Relaxed structures: BaHfSbBi

One point defect at a time was put into BaHfSbBi: Sb vacancy; Ba-on-Hf antisite. The perfect cell has 28 atoms. Its lattice was held, and the atoms relaxed.

BaHfSbBi (R3m), relaxed in PBE (VASP):
{"group": "R3m", "cell": {"a": 4.412, "c": 23.884}, "sites": [["Ba", "3a", 0, 0, 0.2518], ["Bi", "3a", 0, 0, 0.4836], ["Hf", "3a", 0, 0, 0.7475], ["Sb", "3a", 0, 0, 0.0171]]}

A neutral Sb vacancy in BaHfSbBi (R3m), 28-atom cell, relaxed in PBE (VASP):
{"group": "R3", "cell": {"a": 11.674, "c": 23.884}, "sites": [["Ba", "3a", 0, 0, 0.7485], ["Ba", "9b", 0.0506, 0.8131, 0.4159], ["Ba", "9b", 0.1416, 0.4192, 0.7472], ["Bi", "3a", 0, 0, 0.5171], ["Bi", "9b", 0.06, 0.825, 0.1794], ["Bi", "9b", 0.1497, 0.439, 0.5215], ["Hf", "3a", 0, 0, 0.2553], ["Hf", "9b", 0.0535, 0.7816, 0.9135], ["Hf", "9b", 0.1374, 0.4321, 0.2531], ["Sb", "9b", 0.0416, 0.8068, 0.6501], ["Sb", "9b", 0.1445, 0.4263, 0.9845]]}

A neutral Ba-on-Hf antisite in BaHfSbBi (R3m), 28-atom cell, relaxed in PBE (VASP):
{"group": "R3", "cell": {"a": 11.674, "c": 23.884}, "sites": [["Ba", "3a", 0, 0, 0.2506], ["Ba", "3a", 0, 0, 0.7481], ["Ba", "9b", 0.0595, 0.8228, 0.4099], ["Ba", "9b", 0.1569, 0.4303, 0.7526], ["Bi", "3a", 0, 0, 0.5163], ["Bi", "9b", 0.0602, 0.6062, 0.8458], ["Bi", "9b", 0.142, 0.4295, 0.5159], ["Hf", "9b", 0.0447, 0.8102, 0.9189], ["Hf", "9b", 0.1418, 0.4308, 0.2537], ["Sb", "3a", 0, 0, 0.9833], ["Sb", "9b", 0.0453, 0.8085, 0.6499], ["Sb", "9b", 0.1216, 0.3952, 0.9871]]}
